Crystal record: CoAsO4 (Pnc2)

CoAsO4 was built from CoAsO4 (C2/m) by rearranging the Co and As atoms into a pattern of space group P2/m, then relaxing it anew from a structure of space group Pnc2.

We optimised the atoms and lattice with plane-wave r2SCAN+rVV10 in VASP, keeping the symmetry. We then ran G0W0@HSE06 (VASP) on the result. For comparison we relaxed it with rev-vdW-DF2 (VASP).

Computing times, on virtual CPUs of a shared Intel Xeon server
Method | k-points | One run
r2SCAN+rVV10 (VASP) | 5×6×5 | 4.8 min on 2 CPUs
rev-vdW-DF2 (VASP) | 5×6×5 | 73 s on 2 CPUs
mBEEF (VASP) | 5×6×5 | 6.6 min on 1 CPU
r2SCAN (VASP) | 5×6×5 | 7.9 min on 1 CPU
PBE0 (VASP) | 3×3×3 | 5.4 min on 6 CPUs
HSE06 (VASP) | 3×3×3 | 5 min on 6 CPUs
G0W0@HSE06 (VASP) | 4×4×3 | 85 min on 16 CPUs
evGW0@PBEsol (VASP) | 4×4×3 | 27 min on 16 CPUs
RPA@r2SCAN (VASP) | n/a | 65 min on 16 CPUs
G0W0+BSE (VASP) | 6×7×6 | 21 min on 16 CPUs
One run is the wall time to compute the 12-atom cell from scratch, at fixed geometry with those k-points, plus any analysis of its bands, orbitals and charges, which differs between methods. The time of a method with +BSE in its name includes its semilocal bands and screening, but not the run whose gap it borrows. The RPA's time for a cell covers about twenty starts of its program, on the primitive cell and several k-meshes, which count as one run.

The G0W0@HSE06 gap is rough, as its basis and k-mesh aren't fully converged. The properties listed below are for a state with no moment on Co.

Property | Method and value
Band gap (eV) | r2SCAN+rVV10 gives 1.09, G0W0@HSE06 gives 3.69, rev-vdW-DF2 gives 0.29
Formation energy (eV/atom) | r2SCAN+rVV10 gives −1.377, rev-vdW-DF2 gives −1.248
Volume per atom (Å³) | r2SCAN+rVV10 gives 8.75, rev-vdW-DF2 gives 9.02
Bulk modulus (GPa) | r2SCAN+rVV10 gives 258, rev-vdW-DF2 gives 222

In r2SCAN+rVV10 the gap is indirect; the valence edge is mainly Co d and O p; the conduction edge is mainly Co d. The self-consistent evGW0@PBEsol in the program VASP gives a band gap of 1.97 eV. Excitons were added by the Bethe-Salpeter equation (G0W0+BSE, in VASP), on r2SCAN bands moved rigidly to the gap of G0W0@HSE06. In tests, such excitons' binding energies lay 10 to 90% above those of published calculations. The ions are held still. In a polar crystal their screening weakens the real binding, at times severalfold if it is well under 1 eV. Too narrow a borrowed gap puts the excitons too low by as much, and an index too high. In G0W0+BSE, the lowest direct exciton's binding energy is 1.25 eV and the lowest bright exciton's energy is 2.99 eV. The binding energy counts from the smallest direct gap, and that exciton is dark or weak.

At 0 K, rev-vdW-DF2 finds no imaginary vibration at the zone centre. The RPA's numerical error is about 5 meV per atom in a crystal with a clear gap and 15 in one without, or at times three times that, so it doesn't resolve smaller differences. Its formation energies count from magnetic elements whose own energies can be 0.1 to 0.2 eV per atom off. In RPA@r2SCAN (VASP), at the r2SCAN+rVV10 geometry, this crystal's formation energy from the elements is −1.279 eV/atom, and another structure, of space group C2/m, lies 31 meV/atom higher.

The crystal is orthorhombic (Pnc2). Its primitive cell in POSCAR format:
CoAsO4
1.0
4.7164 0 0
0 4.2366 0
0 0 5.2532
O Co As
8 2 2
Direct
0.182 0.2287 0.255
0.818 0.7713 0.255
0.818 0.7287 0.755
0.182 0.2713 0.755
0.3334 0.7404 0.5339
0.6666 0.2596 0.5339
0.6666 0.2404 0.0339
0.3334 0.7596 0.0339
0 0 0.9988
0 0.5 0.4988
0.5 0 0.2982
0.5 0.5 0.7982